Orthorhombic Mg3SiGe from first principles

Mg3SiGe was derived from Mg3Si2 (P4/mbm) by replacing 50% of the Si by Ge in an ordered pattern.

VASP relaxed the cell in r2SCAN, with PBE PAW potentials (Mg, Si, Ge_d), a 500 eV cutoff, Gaussian smearing of 0.1 eV. That geometry also served for the hybrid HSE06 (VASP). A copy was also relaxed with the machine-learned potential PET-OMAD-S and TM (VASP).

Computing times, on virtual CPUs of a shared Intel Xeon server
Method | k-points | One run
r2SCAN (VASP) | 5×5×8 | not given
r2SCAN (GPAW) | 5×5×8 | 2.9 min on 6 CPUs
LAK (VASP) | 5×5×8 | not given
TM (VASP) | 5×5×8 | not given
HSE06 (VASP) | 6×6×8 | not given
HSE03 (VASP) | 6×6×8 | not given
PET-OMAD-S | n/a | under 1 s on 1 CPU
One run is the wall time to compute the 10-atom cell from scratch, at fixed geometry with those k-points, plus any analysis of its bands, orbitals and charges, which differs between methods. HSE06 (VASP) takes its exact exchange from every second k-point along each axis. HSE03 (VASP) takes its exact exchange from every second k-point along each axis.

HSE06 tends to make a metal's bands too wide and its moments too large, so a GGA is often nearer to measurement. TM is Tao and Mo's meta-GGA, which comes from an expansion of the density matrix. The density of states is a broadened average over interpolated bands, and can be 20% or more from the value at the Fermi level itself.

Method | Formation energy (eV/atom) | Volume per atom (Å³) | Bulk modulus (GPa) | Density of states within 0.4 eV of E_F (states/eV per atom)
r2SCAN | −0.105 | 19.35 | n/a | 0.27
HSE06 | n/a | n/a | n/a | 0.22
PET-OMAD-S | −0.114 | 19.35 | 56 | n/a
TM | −0.136 | 18.92 | n/a | 0.29

It has no band gap in r2SCAN. It has none in HSE06 or HSE03 either.

At 0 K, PET-OMAD-S finds it unstable, with imaginary vibration in a supercell of 80 atoms (down to 29i cm⁻¹).

The crystal is orthorhombic (Pmc21). Its primitive cell in extended XYZ format, in Å:
10
Lattice="6.9039 0 0 0 6.8966 0 0 0 4.0646" pbc="T T T"
Mg 6.887 6.895 0
Mg 3.469 3.446 0
Mg 1.181 4.669 2.032
Mg 5.653 2.237 2.032
Mg 2.271 1.22 2.032
Mg 4.703 5.685 2.032
Ge 2.6 6.044 0
Ge 0.852 2.595 0
Si 4.302 0.846 0
Si 6.054 4.294 0